Relaxed structures: In4BAs2PSb2

Biaxial strain was applied to In4BAs2PSb2 in the (001) plane. Positive strain is tensile. Indices refer to the conventional cell of the ordered crystal (Cm). The atoms and the rest of the lattice relaxed, so that the only stress is the imposed one.

In4BAs2PSb2 (Cm), relaxed in vdW-DF2 (VASP):
{"group": "Cm", "cell": {"a": 14.595, "b": 4.384, "c": 10.725, "beta": 118.43}, "sites": [["As", "2a", 0.1017, 0.5, 0.1803], ["As", "2a", 0.2902, 0.5, 0.9396], ["B", "2a", 0.1003, 0.5, 0.3773], ["In", "2a", 0.1864, 0, 0.7851], ["In", "2a", 0.2997, 0.5, 0.2001], ["In", "2a", 0.4093, 0, 0.6181], ["In", "2a", 0.4986, 0.5, 0.0148], ["P", "2a", 0.4997, 0.5, 0.7683], ["Sb", "2a", 0.181, 0, 0.5057], ["Sb", "2a", 0.433, 0, 0.3607]]}

In4BAs2PSb2 (Cm), relaxed in r2SCAN+D3(BJ)-ATM (our DFT code):
{"group": "Cm", "cell": {"a": 13.991, "b": 4.186, "c": 10.3, "beta": 118.53}, "sites": [["As", "2a", 0.2092, 0, 0.0602], ["As", "2a", 0.3985, 0, 0.8214], ["B", "2a", 0.3979, 0, 0.6193], ["In", "2a", 0.0014, 0, 0.9847], ["In", "2a", 0.0903, 0.5, 0.3834], ["In", "2a", 0.2025, 0, 0.802], ["In", "2a", 0.3131, 0.5, 0.2149], ["P", "2a", 0.0003, 0, 0.2312], ["Sb", "2a", 0.0687, 0.5, 0.6406], ["Sb", "2a", 0.3179, 0.5, 0.4924]]}

In4BAs2PSb2 (Cm), relaxed in HSE12s+SOC (our DFT code):
{"group": "Cm", "cell": {"a": 14.008, "b": 4.184, "c": 10.311, "beta": 118.49}, "sites": [["As", "2a", 0.209, 0, 0.0598], ["As", "2a", 0.3983, 0, 0.8209], ["B", "2a", 0.3979, 0, 0.619], ["In", "2a", 0.0012, 0, 0.985], ["In", "2a", 0.0907, 0.5, 0.384], ["In", "2a", 0.2022, 0, 0.8016], ["In", "2a", 0.3133, 0.5, 0.2145], ["P", "2a", 0.0006, 0, 0.2319], ["Sb", "2a", 0.0684, 0.5, 0.6406], ["Sb", "2a", 0.3184, 0.5, 0.4926]]}

In4BAs2PSb2 (Cm), relaxed in LDA (CP2K):
{"group": "Cm", "cell": {"a": 13.873, "b": 4.151, "c": 10.211, "beta": 118.52}, "sites": [["As", "2a", 0.1019, 0.5, 0.1797], ["As", "2a", 0.2908, 0.5, 0.9396], ["B", "2a", 0.1023, 0.5, 0.3819], ["In", "2a", 0.1865, 0, 0.7842], ["In", "2a", 0.2978, 0.5, 0.1984], ["In", "2a", 0.4091, 0, 0.6159], ["In", "2a", 0.499, 0.5, 0.0157], ["P", "2a", 0.4993, 0.5, 0.7682], ["Sb", "2a", 0.1817, 0, 0.5069], ["Sb", "2a", 0.4315, 0, 0.3595]]}

In4BAs2PSb2 (Cm), -0.8% biaxial strain in the (001) plane, relaxed in r2SCAN (our DFT code):
{"group": "Cm", "cell": {"a": 13.932, "b": 4.17, "c": 10.349, "beta": 118.01}, "sites": [["As", "2a", 0.2093, 0, 0.06], ["As", "2a", 0.3984, 0, 0.8208], ["B", "2a", 0.3979, 0, 0.6195], ["In", "2a", 0.0011, 0, 0.9845], ["In", "2a", 0.0903, 0.5, 0.3832], ["In", "2a", 0.2023, 0, 0.8026], ["In", "2a", 0.3129, 0.5, 0.2154], ["P", "2a", 0.0005, 0, 0.2309], ["Sb", "2a", 0.0691, 0.5, 0.6403], ["Sb", "2a", 0.3182, 0.5, 0.4929]]}

In4BAs2PSb2 (Cm), -0.8% biaxial strain in the (001) plane, relaxed in PBEsol (our DFT code):
{"group": "Cm", "cell": {"a": 13.863, "b": 4.144, "c": 10.298, "beta": 117.97}, "sites": [["As", "2a", 0.102, 0.5, 0.1801], ["As", "2a", 0.2905, 0.5, 0.9394], ["B", "2a", 0.1027, 0.5, 0.3815], ["In", "2a", 0.1864, 0, 0.7831], ["In", "2a", 0.2978, 0.5, 0.1974], ["In", "2a", 0.4093, 0, 0.6169], ["In", "2a", 0.4991, 0.5, 0.016], ["P", "2a", 0.4992, 0.5, 0.7693], ["Sb", "2a", 0.1812, 0, 0.5057], ["Sb", "2a", 0.4318, 0, 0.3605]]}

In4BAs2PSb2 (Cm), -0.8% biaxial strain in the (001) plane, relaxed in r2SCAN+D3(BJ)-ATM (our DFT code):
{"group": "Cm", "cell": {"a": 13.879, "b": 4.152, "c": 10.312, "beta": 117.99}, "sites": [["As", "2a", 0.1015, 0.5, 0.1791], ["As", "2a", 0.2907, 0.5, 0.9399], ["B", "2a", 0.1022, 0.5, 0.3808], ["In", "2a", 0.1871, 0, 0.7842], ["In", "2a", 0.2975, 0.5, 0.1973], ["In", "2a", 0.4098, 0, 0.6169], ["In", "2a", 0.4989, 0.5, 0.0156], ["P", "2a", 0.4995, 0.5, 0.7693], ["Sb", "2a", 0.182, 0, 0.5071], ["Sb", "2a", 0.4309, 0, 0.3598]]}

In4BAs2PSb2 (Cm), -0.8% biaxial strain in the (001) plane, relaxed in HSE06 (our DFT code):
{"group": "Cm", "cell": {"a": 13.913, "b": 4.156, "c": 10.335, "beta": 117.96}, "sites": [["As", "2a", 0.1018, 0.5, 0.1798], ["As", "2a", 0.2908, 0.5, 0.9401], ["B", "2a", 0.1023, 0.5, 0.3813], ["In", "2a", 0.1868, 0, 0.7843], ["In", "2a", 0.2979, 0.5, 0.1977], ["In", "2a", 0.4093, 0, 0.6161], ["In", "2a", 0.4991, 0.5, 0.0155], ["P", "2a", 0.4991, 0.5, 0.7687], ["Sb", "2a", 0.1814, 0, 0.5067], ["Sb", "2a", 0.4314, 0, 0.3598]]}

In4BAs2PSb2 (Cm), -0.8% biaxial strain in the (001) plane, relaxed in HSE12s+SOC (our DFT code):
{"group": "Cm", "cell": {"a": 13.895, "b": 4.151, "c": 10.322, "beta": 117.97}, "sites": [["As", "2a", 0.1017, 0.5, 0.1796], ["As", "2a", 0.2909, 0.5, 0.9402], ["B", "2a", 0.1022, 0.5, 0.3811], ["In", "2a", 0.187, 0, 0.7846], ["In", "2a", 0.2978, 0.5, 0.1977], ["In", "2a", 0.4094, 0, 0.6162], ["In", "2a", 0.4991, 0.5, 0.0153], ["P", "2a", 0.4992, 0.5, 0.7686], ["Sb", "2a", 0.1815, 0, 0.507], ["Sb", "2a", 0.4313, 0, 0.3598]]}

In4BAs2PSb2 (Cm), -0.8% biaxial strain in the (001) plane, relaxed in LDA (CP2K):
{"group": "Cm", "cell": {"a": 13.762, "b": 4.119, "c": 10.224, "beta": 117.98}, "sites": [["As", "2a", 0.2094, 0, 0.0604], ["As", "2a", 0.3981, 0, 0.8198], ["B", "2a", 0.3976, 0, 0.618], ["In", "2a", 0.0007, 0, 0.984], ["In", "2a", 0.0908, 0.5, 0.3838], ["In", "2a", 0.2021, 0, 0.8024], ["In", "2a", 0.3132, 0.5, 0.2167], ["P", "2a", 0.0009, 0, 0.2312], ["Sb", "2a", 0.0689, 0.5, 0.6401], ["Sb", "2a", 0.3184, 0.5, 0.4935]]}

In4BAs2PSb2 (Cm), -1.6% biaxial strain in the (001) plane, relaxed in r2SCAN (our DFT code):
{"group": "Cm", "cell": {"a": 13.82, "b": 4.136, "c": 10.363, "beta": 117.48}, "sites": [["As", "2a", 0.1016, 0.5, 0.1797], ["As", "2a", 0.2906, 0.5, 0.94], ["B", "2a", 0.1022, 0.5, 0.3807], ["In", "2a", 0.1874, 0, 0.7837], ["In", "2a", 0.2977, 0.5, 0.1967], ["In", "2a", 0.4098, 0, 0.617], ["In", "2a", 0.4992, 0.5, 0.0158], ["P", "2a", 0.4993, 0.5, 0.7697], ["Sb", "2a", 0.1816, 0, 0.5067], ["Sb", "2a", 0.4306, 0, 0.3601]]}

In4BAs2PSb2 (Cm), -1.6% biaxial strain in the (001) plane, relaxed in PBEsol (our DFT code):
{"group": "Cm", "cell": {"a": 13.752, "b": 4.11, "c": 10.314, "beta": 117.43}, "sites": [["As", "2a", 0.102, 0.5, 0.1806], ["As", "2a", 0.2903, 0.5, 0.9394], ["B", "2a", 0.1028, 0.5, 0.3816], ["In", "2a", 0.1867, 0, 0.7822], ["In", "2a", 0.2978, 0.5, 0.1965], ["In", "2a", 0.4095, 0, 0.6172], ["In", "2a", 0.4994, 0.5, 0.0163], ["P", "2a", 0.4991, 0.5, 0.77], ["Sb", "2a", 0.181, 0, 0.5053], ["Sb", "2a", 0.4314, 0, 0.361]]}

In4BAs2PSb2 (Cm), -1.6% biaxial strain in the (001) plane, relaxed in r2SCAN+D3(BJ)-ATM (our DFT code):
{"group": "Cm", "cell": {"a": 13.767, "b": 4.119, "c": 10.326, "beta": 117.45}, "sites": [["As", "2a", 0.2095, 0, 0.0601], ["As", "2a", 0.3984, 0, 0.8203], ["B", "2a", 0.3977, 0, 0.6191], ["In", "2a", 0.0008, 0, 0.9842], ["In", "2a", 0.0901, 0.5, 0.3829], ["In", "2a", 0.2025, 0, 0.8035], ["In", "2a", 0.3127, 0.5, 0.2167], ["P", "2a", 0.0007, 0, 0.2301], ["Sb", "2a", 0.0695, 0.5, 0.6397], ["Sb", "2a", 0.3182, 0.5, 0.4933]]}

In4BAs2PSb2 (Cm), -1.6% biaxial strain in the (001) plane, relaxed in HSE06 (our DFT code):
{"group": "Cm", "cell": {"a": 13.8, "b": 4.123, "c": 10.348, "beta": 117.44}, "sites": [["As", "2a", 0.1019, 0.5, 0.1803], ["As", "2a", 0.2907, 0.5, 0.9401], ["B", "2a", 0.1024, 0.5, 0.3814], ["In", "2a", 0.187, 0, 0.7834], ["In", "2a", 0.298, 0.5, 0.197], ["In", "2a", 0.4094, 0, 0.6163], ["In", "2a", 0.4994, 0.5, 0.0157], ["P", "2a", 0.499, 0.5, 0.7692], ["Sb", "2a", 0.1812, 0, 0.5063], ["Sb", "2a", 0.431, 0, 0.3602]]}

In4BAs2PSb2 (Cm), -1.6% biaxial strain in the (001) plane, relaxed in HSE12s+SOC (our DFT code):
{"group": "Cm", "cell": {"a": 13.783, "b": 4.118, "c": 10.335, "beta": 117.46}, "sites": [["As", "2a", 0.2092, 0, 0.0598], ["As", "2a", 0.3982, 0, 0.8199], ["B", "2a", 0.3976, 0, 0.6187], ["In", "2a", 0.0006, 0, 0.9845], ["In", "2a", 0.0905, 0.5, 0.3836], ["In", "2a", 0.2022, 0, 0.8031], ["In", "2a", 0.3128, 0.5, 0.2163], ["P", "2a", 0.0009, 0, 0.2309], ["Sb", "2a", 0.0691, 0.5, 0.6398], ["Sb", "2a", 0.3187, 0.5, 0.4935]]}

In4BAs2PSb2 (Cm), -1.6% biaxial strain in the (001) plane, relaxed in LDA (CP2K):
{"group": "Cm", "cell": {"a": 13.651, "b": 4.085, "c": 10.24, "beta": 117.44}, "sites": [["As", "2a", 0.2096, 0, 0.0605], ["As", "2a", 0.3981, 0, 0.8193], ["B", "2a", 0.3974, 0, 0.6179], ["In", "2a", 0.0003, 0, 0.9838], ["In", "2a", 0.0907, 0.5, 0.3835], ["In", "2a", 0.2021, 0, 0.8032], ["In", "2a", 0.313, 0.5, 0.2177], ["P", "2a", 0.001, 0, 0.2305], ["Sb", "2a", 0.0693, 0.5, 0.6396], ["Sb", "2a", 0.3186, 0.5, 0.4939]]}

In4BAs2PSb2 (Cm), -2.4% biaxial strain in the (001) plane, relaxed in r2SCAN (our DFT code):
{"group": "Cm", "cell": {"a": 13.707, "b": 4.103, "c": 10.378, "beta": 116.95}, "sites": [["As", "2a", 0.1016, 0.5, 0.1803], ["As", "2a", 0.2904, 0.5, 0.94], ["B", "2a", 0.1023, 0.5, 0.3808], ["In", "2a", 0.1876, 0, 0.7828], ["In", "2a", 0.2978, 0.5, 0.1959], ["In", "2a", 0.4099, 0, 0.6173], ["In", "2a", 0.4996, 0.5, 0.016], ["P", "2a", 0.4991, 0.5, 0.7703], ["Sb", "2a", 0.1815, 0, 0.5062], ["Sb", "2a", 0.4302, 0, 0.3606]]}

In4BAs2PSb2 (Cm), -2.4% biaxial strain in the (001) plane, relaxed in PBEsol (our DFT code):
{"group": "Cm", "cell": {"a": 13.639, "b": 4.077, "c": 10.332, "beta": 116.88}, "sites": [["As", "2a", 0.2099, 0, 0.0607], ["As", "2a", 0.398, 0, 0.8188], ["B", "2a", 0.3971, 0, 0.6184], ["In", "2a", 0.0003, 0, 0.9835], ["In", "2a", 0.0903, 0.5, 0.3824], ["In", "2a", 0.2021, 0, 0.8044], ["In", "2a", 0.3131, 0.5, 0.2188], ["P", "2a", 0.0011, 0, 0.2293], ["Sb", "2a", 0.0691, 0.5, 0.6386], ["Sb", "2a", 0.3191, 0.5, 0.4952]]}

In4BAs2PSb2 (Cm), -2.4% biaxial strain in the (001) plane, relaxed in vdW-DF2 (VASP):
{"group": "Cm", "cell": {"a": 14.244, "b": 4.279, "c": 10.765, "beta": 116.92}, "sites": [["As", "2a", 0.102, 0.5, 0.1815], ["As", "2a", 0.2899, 0.5, 0.9398], ["B", "2a", 0.1009, 0.5, 0.3779], ["In", "2a", 0.1871, 0, 0.7827], ["In", "2a", 0.2995, 0.5, 0.1978], ["In", "2a", 0.4096, 0, 0.6187], ["In", "2a", 0.4994, 0.5, 0.0154], ["P", "2a", 0.4991, 0.5, 0.7697], ["Sb", "2a", 0.1807, 0, 0.5047], ["Sb", "2a", 0.4318, 0, 0.3618]]}

In4BAs2PSb2 (Cm), -2.4% biaxial strain in the (001) plane, relaxed in r2SCAN+D3(BJ)-ATM (our DFT code):
{"group": "Cm", "cell": {"a": 13.655, "b": 4.085, "c": 10.343, "beta": 116.92}, "sites": [["As", "2a", 0.1016, 0.5, 0.1803], ["As", "2a", 0.2903, 0.5, 0.9399], ["B", "2a", 0.1025, 0.5, 0.381], ["In", "2a", 0.1876, 0, 0.7823], ["In", "2a", 0.2976, 0.5, 0.1957], ["In", "2a", 0.41, 0, 0.6174], ["In", "2a", 0.4996, 0.5, 0.016], ["P", "2a", 0.4991, 0.5, 0.7705], ["Sb", "2a", 0.1816, 0, 0.5062], ["Sb", "2a", 0.4301, 0, 0.3607]]}

In4BAs2PSb2 (Cm), -2.4% biaxial strain in the (001) plane, relaxed in HSE06 (our DFT code):
{"group": "Cm", "cell": {"a": 13.688, "b": 4.089, "c": 10.363, "beta": 116.92}, "sites": [["As", "2a", 0.2095, 0, 0.0599], ["As", "2a", 0.3981, 0, 0.8191], ["B", "2a", 0.3974, 0, 0.6185], ["In", "2a", 0.0003, 0, 0.9841], ["In", "2a", 0.0904, 0.5, 0.3834], ["In", "2a", 0.202, 0, 0.8038], ["In", "2a", 0.3127, 0.5, 0.2175], ["P", "2a", 0.0012, 0, 0.2302], ["Sb", "2a", 0.0694, 0.5, 0.6393], ["Sb", "2a", 0.3189, 0.5, 0.4941]]}

In4BAs2PSb2 (Cm), -2.4% biaxial strain in the (001) plane, relaxed in HSE12s+SOC (our DFT code):
{"group": "Cm", "cell": {"a": 13.671, "b": 4.085, "c": 10.349, "beta": 116.94}, "sites": [["As", "2a", 0.1018, 0.5, 0.1807], ["As", "2a", 0.2906, 0.5, 0.9402], ["B", "2a", 0.1025, 0.5, 0.3814], ["In", "2a", 0.1874, 0, 0.7828], ["In", "2a", 0.2979, 0.5, 0.1961], ["In", "2a", 0.4096, 0, 0.6166], ["In", "2a", 0.4997, 0.5, 0.0158], ["P", "2a", 0.4989, 0.5, 0.7697], ["Sb", "2a", 0.1811, 0, 0.5061], ["Sb", "2a", 0.4305, 0, 0.3606]]}

In4BAs2PSb2 (Cm), -2.4% biaxial strain in the (001) plane, relaxed in LDA (CP2K):
{"group": "Cm", "cell": {"a": 13.54, "b": 4.052, "c": 10.258, "beta": 116.91}, "sites": [["As", "2a", 0.1019, 0.5, 0.1813], ["As", "2a", 0.2902, 0.5, 0.9394], ["B", "2a", 0.1027, 0.5, 0.3822], ["In", "2a", 0.1873, 0, 0.7813], ["In", "2a", 0.298, 0.5, 0.1959], ["In", "2a", 0.4095, 0, 0.6168], ["In", "2a", 0.5, 0.5, 0.0165], ["P", "2a", 0.4989, 0.5, 0.7701], ["Sb", "2a", 0.1813, 0, 0.5056], ["Sb", "2a", 0.4303, 0, 0.3609]]}

In4BAs2PSb2 (Cm), -2.4% biaxial strain in the (001) plane, other dimensions held, relaxed in r2SCAN (our DFT code):
{"group": "Cm", "cell": {"a": 13.707, "b": 4.103, "c": 10.282, "beta": 117.96}, "sites": [["As", "2a", 0.1014, 0.5, 0.18], ["As", "2a", 0.2902, 0.5, 0.9397], ["B", "2a", 0.1028, 0.5, 0.3816], ["In", "2a", 0.187, 0, 0.7823], ["In", "2a", 0.297, 0.5, 0.1961], ["In", "2a", 0.4102, 0, 0.617], ["In", "2a", 0.4991, 0.5, 0.0158], ["P", "2a", 0.4995, 0.5, 0.7704], ["Sb", "2a", 0.182, 0, 0.5066], ["Sb", "2a", 0.4308, 0, 0.3605]]}

In4BAs2PSb2 (Cm), -2.4% biaxial strain in the (001) plane, other dimensions held, relaxed in PBEsol (our DFT code):
{"group": "Cm", "cell": {"a": 13.64, "b": 4.077, "c": 10.229, "beta": 117.93}, "sites": [["As", "2a", 0.1018, 0.5, 0.1808], ["As", "2a", 0.2899, 0.5, 0.939], ["B", "2a", 0.1035, 0.5, 0.3825], ["In", "2a", 0.1863, 0, 0.7807], ["In", "2a", 0.2971, 0.5, 0.196], ["In", "2a", 0.41, 0, 0.6173], ["In", "2a", 0.4992, 0.5, 0.0164], ["P", "2a", 0.4993, 0.5, 0.7709], ["Sb", "2a", 0.1814, 0, 0.5052], ["Sb", "2a", 0.4316, 0, 0.3614]]}

In4BAs2PSb2 (Cm), -2.4% biaxial strain in the (001) plane, other dimensions held, relaxed in r2SCAN+D3(BJ)-ATM (our DFT code):
{"group": "Cm", "cell": {"a": 13.655, "b": 4.085, "c": 10.244, "beta": 117.95}, "sites": [["As", "2a", 0.1014, 0.5, 0.18], ["As", "2a", 0.2901, 0.5, 0.9395], ["B", "2a", 0.103, 0.5, 0.3818], ["In", "2a", 0.187, 0, 0.7819], ["In", "2a", 0.2968, 0.5, 0.1959], ["In", "2a", 0.4103, 0, 0.6171], ["In", "2a", 0.4991, 0.5, 0.0159], ["P", "2a", 0.4995, 0.5, 0.7707], ["Sb", "2a", 0.1821, 0, 0.5066], ["Sb", "2a", 0.4308, 0, 0.3606]]}

In4BAs2PSb2 (Cm), -2.4% biaxial strain in the (001) plane, other dimensions held, relaxed in HSE06 (our DFT code):
{"group": "Cm", "cell": {"a": 13.688, "b": 4.089, "c": 10.268, "beta": 117.9}, "sites": [["As", "2a", 0.2097, 0, 0.0602], ["As", "2a", 0.3983, 0, 0.8194], ["B", "2a", 0.3969, 0, 0.6177], ["In", "2a", 0.0008, 0, 0.9842], ["In", "2a", 0.0902, 0.5, 0.3836], ["In", "2a", 0.2028, 0, 0.8036], ["In", "2a", 0.3133, 0.5, 0.2179], ["P", "2a", 0.0008, 0, 0.23], ["Sb", "2a", 0.0688, 0.5, 0.6394], ["Sb", "2a", 0.3184, 0.5, 0.4938]]}

In4BAs2PSb2 (Cm), -2.4% biaxial strain in the (001) plane, other dimensions held, relaxed in HSE12s+SOC (our DFT code):
{"group": "Cm", "cell": {"a": 13.671, "b": 4.085, "c": 10.255, "beta": 117.91}, "sites": [["As", "2a", 0.1016, 0.5, 0.1804], ["As", "2a", 0.2904, 0.5, 0.9399], ["B", "2a", 0.103, 0.5, 0.3821], ["In", "2a", 0.1869, 0, 0.7824], ["In", "2a", 0.2971, 0.5, 0.1963], ["In", "2a", 0.4098, 0, 0.6164], ["In", "2a", 0.4993, 0.5, 0.0156], ["P", "2a", 0.4992, 0.5, 0.7699], ["Sb", "2a", 0.1816, 0, 0.5065], ["Sb", "2a", 0.4311, 0, 0.3605]]}

In4BAs2PSb2 (Cm), -2.4% biaxial strain in the (001) plane, other dimensions held, relaxed in LDA (CP2K):
{"group": "Cm", "cell": {"a": 13.54, "b": 4.052, "c": 10.155, "beta": 117.94}, "sites": [["As", "2a", 0.21, 0, 0.0608], ["As", "2a", 0.3983, 0, 0.819], ["B", "2a", 0.3968, 0, 0.617], ["In", "2a", 0.0005, 0, 0.9837], ["In", "2a", 0.0902, 0.5, 0.3835], ["In", "2a", 0.2028, 0, 0.8037], ["In", "2a", 0.3133, 0.5, 0.2191], ["P", "2a", 0.0007, 0, 0.2297], ["Sb", "2a", 0.069, 0.5, 0.6393], ["Sb", "2a", 0.3182, 0.5, 0.4941]]}
